Relaxed structures: IrCo5Al2

One point defect at a time was put into IrCo5Al2: Co vacancy (site 2 of 3); Al-on-Ir antisite. The perfect cell has 32 atoms. Its lattice was held, and the atoms relaxed.

A neutral Co vacancy (site 2 of 3) in IrCo5Al2 (Amm2), 32-atom cell, spin-polarized, relaxed in PBEsol:
31
Lattice="-4.0993 -5.0591 0 4.0993 -5.0591 0 0 0 8.9339" pbc="T T T"
Co 0 -8.803 0.704
Co 0 -6.349 0.676
Co 0 -3.765 0.676
Co 0 -1.309 0.718
Ir -2.064 -5.07 1.501
Ir 2.064 -5.07 1.501
Al -2.04 -2.545 1.511
Al 2.04 -2.545 1.511
Co 0 -7.577 2.996
Al 0 -5.049 2.971
Co 0 -2.508 3.075
Al 0 -0.018 3.074
Co -2.036 -6.388 3.716
Co 2.036 -6.388 3.716
Co -2.061 -3.825 3.76
Co 2.061 -3.825 3.76
Co 0 -8.778 5.187
Co 0 -6.258 5.175
Co 0 -3.832 5.189
Al -2.189 -5.116 5.937
Al 2.189 -5.116 5.937
Ir -2.021 -2.547 5.941
Ir 2.021 -2.547 5.941
Al 0 -7.559 7.436
Co 0 -5.036 7.411
Al 0 -2.475 7.435
Co 0 -10.058 7.561
Co -2.051 -6.294 8.188
Co 2.051 -6.294 8.188
Co -2.03 -3.8 8.195
Co 2.03 -3.8 8.195

A neutral Al-on-Ir antisite in IrCo5Al2 (Amm2), 32-atom cell, spin-polarized, relaxed in r2SCAN:
{"group": "Cmm2", "cell": {"a": 8.422, "b": 10.002, "c": 9.06}, "sites": [["Al", "2a", 0, 0, 0.6704], ["Al", "2b", 0, 0.5, 0.1602], ["Al", "2b", 0, 0.5, 0.6763], ["Al", "4c", 0.25, 0.25, 0.8263], ["Al", "4d", 0.2462, 0, 0.3333], ["Al", "4e", 0, 0.2444, 0.1695], ["Co", "4c", 0.25, 0.25, 0.3285], ["Co", "4d", 0.2483, 0, 0.8415], ["Co", "4e", 0, 0.1223, 0.9202], ["Co", "4e", 0, 0.1318, 0.4224], ["Co", "4e", 0, 0.3753, 0.9265], ["Co", "4e", 0, 0.3821, 0.4156], ["Co", "8f", 0.2465, 0.3717, 0.0772], ["Co", "8f", 0.2489, 0.3803, 0.5746], ["Ir", "2a", 0, 0, 0.1733], ["Ir", "4e", 0, 0.2507, 0.6726]]}

A neutral Al-on-Ir antisite in IrCo5Al2 (Amm2), 32-atom cell, spin-polarized, relaxed in PBEsol:
{"group": "Cmm2", "cell": {"a": 8.199, "b": 10.118, "c": 8.934}, "sites": [["Al", "2a", 0, 0, 0.6684], ["Al", "2b", 0, 0.5, 0.1566], ["Al", "2b", 0, 0.5, 0.6703], ["Al", "4c", 0.25, 0.25, 0.8363], ["Al", "4d", 0.2459, 0, 0.3369], ["Al", "4e", 0, 0.2448, 0.1674], ["Co", "4c", 0.25, 0.25, 0.3338], ["Co", "4d", 0.2491, 0, 0.8383], ["Co", "4e", 0, 0.1223, 0.9171], ["Co", "4e", 0, 0.1288, 0.4197], ["Co", "4e", 0, 0.3758, 0.923], ["Co", "4e", 0, 0.3783, 0.4116], ["Co", "8f", 0.2465, 0.3736, 0.081], ["Co", "8f", 0.2496, 0.378, 0.5775], ["Ir", "2a", 0, 0, 0.1673], ["Ir", "4e", 0, 0.2515, 0.6675]]}
